Relaxed structures: CdHgS2

In CdHgS2, one S atom in 14 (next to 1 Cd and 3 Hg) was replaced by As or I. All runs used one cell of 28 atoms, in which the atoms and the lattice relaxed.

As substituting for S (next to 1 Cd and 3 Hg) in CdHgS2 (R3m), 1 in 14, relaxed in r2SCAN (VASP):
{"group": "R3", "cell": {"a": 11.066, "c": 20.561}, "sites": [["As", "3a", 0, 0, 0.4548], ["Cd", "3a", 0, 0, 0.5819], ["Cd", "9b", 0.0488, 0.8106, 0.2375], ["Cd", "9b", 0.1449, 0.4261, 0.5701], ["Hg", "3a", 0, 0, 0.0674], ["Hg", "9b", 0.0468, 0.8052, 0.7417], ["Hg", "9b", 0.1522, 0.4407, 0.0679], ["S", "3a", 0, 0, 0.9432], ["S", "9b", 0.0467, 0.8053, 0.6154], ["S", "9b", 0.0515, 0.8146, 0.1129], ["S", "9b", 0.1411, 0.4254, 0.9429], ["S", "9b", 0.1414, 0.4283, 0.4458]]}

As substituting for S (next to 1 Cd and 3 Hg) in CdHgS2 (R3m), 1 in 14, relaxed in PBE (Quantum ESPRESSO):
{"group": "R3", "cell": {"a": 11.171, "c": 20.785}, "sites": [["As", "3a", 0, 0, 0.0254], ["Cd", "3a", 0, 0, 0.1525], ["Cd", "9b", 0.0483, 0.8103, 0.809], ["Cd", "9b", 0.1449, 0.4268, 0.1418], ["Hg", "3a", 0, 0, 0.6398], ["Hg", "9b", 0.0473, 0.8062, 0.3125], ["Hg", "9b", 0.1504, 0.4385, 0.6395], ["S", "3a", 0, 0, 0.5154], ["S", "9b", 0.047, 0.8058, 0.1865], ["S", "9b", 0.0506, 0.8135, 0.6845], ["S", "9b", 0.1411, 0.4259, 0.5144], ["S", "9b", 0.1421, 0.4286, 0.0176]]}

I substituting for S (next to 1 Cd and 3 Hg) in CdHgS2 (R3m), 1 in 14, relaxed in r2SCAN (VASP):
{"group": "R3", "cell": {"a": 11.223, "c": 20.659}, "sites": [["Cd", "3a", 0, 0, 0.5868], ["Cd", "9b", 0.0502, 0.8099, 0.2405], ["Cd", "9b", 0.145, 0.4299, 0.5709], ["Hg", "3a", 0, 0, 0.0703], ["Hg", "9b", 0.0389, 0.8003, 0.739], ["Hg", "9b", 0.1054, 0.3808, 0.0641], ["I", "3a", 0, 0, 0.4455], ["S", "3a", 0, 0, 0.9451], ["S", "9b", 0.0432, 0.81, 0.116], ["S", "9b", 0.0493, 0.8078, 0.6133], ["S", "9b", 0.1422, 0.4261, 0.9433], ["S", "9b", 0.144, 0.4359, 0.4472]]}

I substituting for S (next to 1 Cd and 3 Hg) in CdHgS2 (R3m), 1 in 14, relaxed in PBE (Quantum ESPRESSO):
{"group": "R3", "cell": {"a": 11.325, "c": 20.869}, "sites": [["Cd", "3a", 0, 0, 0.5873], ["Cd", "9b", 0.0502, 0.81, 0.24], ["Cd", "9b", 0.145, 0.4296, 0.5709], ["Hg", "3a", 0, 0, 0.0701], ["Hg", "9b", 0.0398, 0.8009, 0.7391], ["Hg", "9b", 0.1076, 0.3842, 0.0642], ["I", "3a", 0, 0, 0.4463], ["S", "3a", 0, 0, 0.9449], ["S", "9b", 0.0442, 0.8105, 0.1156], ["S", "9b", 0.0488, 0.8076, 0.6135], ["S", "9b", 0.1422, 0.4261, 0.9433], ["S", "9b", 0.1438, 0.4353, 0.4472]]}
